Relaxed structures: Si2SnGe

The amount of Al in Si2SnGe was varied, by putting it in place of one Si atom in cells of 32, 16 and 8 atoms. In each cell the atoms and the lattice relaxed.

Al substituting for Si in Si2SnGe (P-4m2), 6.25% Al, relaxed in PBE:
{"group": "Fmm2", "cell": {"a": 16.485, "b": 16.515, "c": 11.757}, "sites": [["Al", "4a", 0, 0, 0.487], ["Ge", "8c", 0, 0.124, 0.875], ["Ge", "8c", 0, 0.1283, 0.3735], ["Ge", "16e", 0.2494, 0.125, 0.3758], ["Si", "4a", 0, 0, 0.9908], ["Si", "8b", 0.25, 0.25, 0.4905], ["Si", "8c", 0, 0.2486, 0.9896], ["Si", "8d", 0.2498, 0, 0.9925], ["Si", "16e", 0.1247, 0.1265, 0.2585], ["Si", "16e", 0.1259, 0.1245, 0.7601], ["Sn", "8d", 0.1244, 0, 0.1263], ["Sn", "8d", 0.125, 0, 0.6269], ["Sn", "16e", 0.1252, 0.249, 0.6241]]}

Al substituting for Si in Si2SnGe (P-4m2), 12.5% Al, relaxed in PBE:
16
Lattice="5.7741 0 -5.7741 5.8785 0 5.8785 -0.0522 -5.9323 -5.8263" pbc="T T T"
Si 5.73 -3.074 -8.688
Ge 4.272 -4.447 -7.276
Al 5.774 -5.723 -5.774
Si 2.86 -3.074 -5.819
Si 8.688 -3.074 -5.73
Ge 1.417 -4.457 -4.357
Ge 7.276 -4.447 -4.272
Sn 4.327 -1.499 -4.327
Si 2.887 -5.832 -2.887
Si 5.819 -3.074 -2.86
Si 8.713 -5.802 -2.835
Ge 4.357 -4.457 -1.417
Sn 1.447 -1.499 -1.447
Sn 7.249 -1.518 -1.371
Si 5.826 -5.826 0.052
Sn 4.403 -1.518 1.475

Al substituting for Si in Si2SnGe (P-4m2), 25% Al, relaxed in PBE:
8
Lattice="5.767 0 0.1862 0.1862 0 5.767 -2.9766 -6.1077 -2.9766" pbc="T T T"
Ge -1.519 -4.589 -1.519
Al 0 -5.892 0
Si 2.883 -3.158 0.093
Ge 1.519 -4.589 1.519
Sn 4.398 -1.621 1.556
Si 0.093 -3.158 2.883
Si 2.977 -5.913 2.977
Sn 1.556 -1.621 4.398
